Relaxed structures: GeSiO4

In GeSiO4, every Si atom was replaced by Ti or Hf. Each began in the structure of GeSiO4, and the atoms and the lattice relaxed within its symmetry.

GeHfO4 (Cmmm), relaxed in vdW-DF (SIESTA):
{"group": "Cmmm", "cell": {"a": 6.621, "b": 6.775, "c": 3.127}, "sites": [["Ge", "2c", 0, 0.5, 0.5], ["Hf", "2a", 0, 0, 0], ["O", "4h", 0.2059, 0, 0.5], ["O", "4i", 0, 0.3142, 0]]}
